Computed properties of LiZn3SbO6 (R-3c)

This crystal was modelled from CuZn3SbO6 (R-3c; itself made from AgHg3SbO6 by substitution) by replacing Cu by Li.

How was it computed?
Structure relaxed by PBEsol in the program VASP. Relaxed separately: the machine-learned potential MACE-MPA-0.

Computing times, on virtual CPUs of a shared server
Method | k-points | One run
PBEsol (VASP) | 5×5×5 | 2.6 min on 4 CPUs
MACE-MPA-0 | n/a | under 1 s on 1 CPU
One run is the wall time to compute the 22-atom cell from scratch, at fixed geometry with those k-points, plus any analysis of its bands, orbitals and charges, which differs between methods.

Where are the atoms?
{"space_group": "R-3c (No. 167, hexagonal axes)", "abc_angstrom": [9.138, 9.138, 10.626], "angles": [90, 90, 120], "sites": [["O", "36f", 0.1986, 0.0978, 0.113], ["Li", "6a", 0, 0, 0.25], ["Zn", "18e", 0, 0.715, 0.25], ["Sb", "6b", 0, 0, 0]]}

What is known of its stability?
At 0 K, MACE-MPA-0 finds no imaginary vibration at the zone centre.

What does the calculation predict?
Property | Method and value
Band gap (eV) | PBEsol gives 1.53
Formation energy (eV/atom) | PBEsol gives −1.473, MACE-MPA-0 gives −1.541
Volume per atom (Å³) | PBEsol gives 11.64, MACE-MPA-0 gives 12.10
Bulk modulus (GPa) | MACE-MPA-0 gives 130
Harmonic-mean electron mass (m_e) | PBEsol gives 0.237

In PBEsol the gap is direct; the valence edge is mainly O p; the conduction edge is mainly Zn s and O s.